Computed properties of Al3P2As (P-4m2)

This crystal was derived from In3P2As (P-4m2; itself made from InP by substitution) by replacing In by Al.

Method
Structure relaxed by r2SCAN in our DFT code. Also run on that structure: the hybrid HSE06 (VASP).

Computing times, on virtual CPUs of a shared AMD EPYC server
Method | k-points | One run
r2SCAN (our DFT code) | 7×7×2 | 42 s on 1 CPU
mBJ (VASP) | 7×7×2 | not given
SCAN+rVV10 (VASP) | 7×7×2 | not given
HSE12 (our DFT code) | 4×4×1 | 54 s on 1 CPU
HSE06 (VASP) | 4×4×1 | not given
One run is the wall time to compute the 12-atom cell from scratch, at fixed geometry with those k-points, plus any analysis of its bands, orbitals and charges, which differs between methods.

The formation energy's elemental references include orthorhombic P. For the thermal conductivity, force constants were fitted to randomly displaced supercells, with k-meshes of their own, for the phonons' Boltzmann equation with three-phonon, four-phonon and isotope scattering. The crystal is perfect, ordered and at its 0 K volume, and conduction and scattering by electrons are left out. With r2SCAN or PBEsol, half of about 90 measured crystals came within a fifth and nine in ten within a factor of 2, not counting the softest and most anharmonic, for which no value is given. A random alloy can conduct several times less than an ordered one, and tens of times less if its masses differ widely. A learned potential lacks long-range dipole forces, and is typically 10 to 25% from DFT.

Structure
data_Al3P2As
_symmetry_space_group_name_H-M 'P-4m2'
_symmetry_Int_Tables_number 115
_cell_length_a 3.921
_cell_length_b 3.921
_cell_length_c 16.626
_cell_angle_alpha 90
_cell_angle_beta 90
_cell_angle_gamma 90
loop_
_atom_site_label
_atom_site_fract_x
_atom_site_fract_y
_atom_site_fract_z
P1 0.5 0.5 0.1628
P2 0 0 0
P3 0.5 0.5 0.5
As1 0 0 0.3314
Al1 0 0.5 0.4184
Al2 0.5 0 0.2443
Al3 0 0.5 0.0814

Properties
Property | Method and value
Band gap (eV) | r2SCAN gives 1.68, HSE06 gives 2.03
Formation energy (eV/atom) | r2SCAN gives −0.705
Volume per atom (Å³) | r2SCAN gives 21.30
Mean lattice thermal conductivity at 300 K (W/(m K)) | r2SCAN gives 49.1

In r2SCAN the gap is indirect; the valence edge is mainly P p and As p. PBEsol in our DFT code disagrees on the formation energy, giving −0.527 eV/atom.

Stability
At 0 K, r2SCAN finds no imaginary vibration at the zone centre.